Crystal record: Co9Cu5 (P3m1)

This crystal was built from Co9Pd5 (P3m1; itself made from Co by substitution) by replacing Pd by Cu.

How was it computed?
The geometry is from PBEsol (VASP, 500 eV cutoff) under symmetry constraints. Single-point runs followed with r2SCAN (our DFT code). Values from the machine-learned potential PET-OMat-S follow a separate relaxation.

Computing times, on virtual CPUs of a shared Intel Xeon (Granite Rapids) server
Method | k-points | One run
PBEsol (VASP) | 14×14×1 | not given
r2SCAN (our DFT code) | 14×14×1 | 4.3 min on 2 CPUs
PET-OMat-S | n/a | under 1 s on 1 CPU
One run is the wall time to compute the 14-atom cell from scratch, at fixed geometry with those k-points, plus any analysis of its bands, orbitals and charges, which differs between methods.

The spins were started parallel, and another order may lie lower.

Where are the atoms?
The crystal is trigonal (P3m1). Its primitive cell in extended XYZ format, in Å:
14
Lattice="2.4651 0 0 -1.2326 2.1348 0 0 0 28.4693" pbc="T T T"
Co 1.233 0.712 3.15
Co 0 1.423 5.098
Co 1.233 0.712 7.044
Co 1.233 0.712 11.222
Co 0 1.423 13.131
Co 1.233 0.712 19.405
Co 0 1.423 21.351
Co 1.233 0.712 23.298
Co 1.233 0.712 27.459
Cu 0 1.423 1.064
Cu 0 1.423 9.129
Cu 1.233 0.712 15.221
Cu 0 1.423 17.326
Cu 0 1.423 25.385

What does the calculation predict?
Property | Method and value
Formation energy (eV/atom) | PBEsol gives 0.080, PET-OMat-S gives 0.078
Spin moment per atom (μB) | PBEsol gives 0.98, r2SCAN gives 1.13
Volume per atom (Å³) | PBEsol gives 10.70, PET-OMat-S gives 11.18
Bulk modulus (GPa) | PET-OMat-S gives 169

It has no band gap in PBEsol, and the states at the Fermi level are mainly Co d.

What is known of its stability?
At 0 K, PET-OMat-S finds no imaginary vibration at the zone centre. In PBEsol it is unstable against its elements.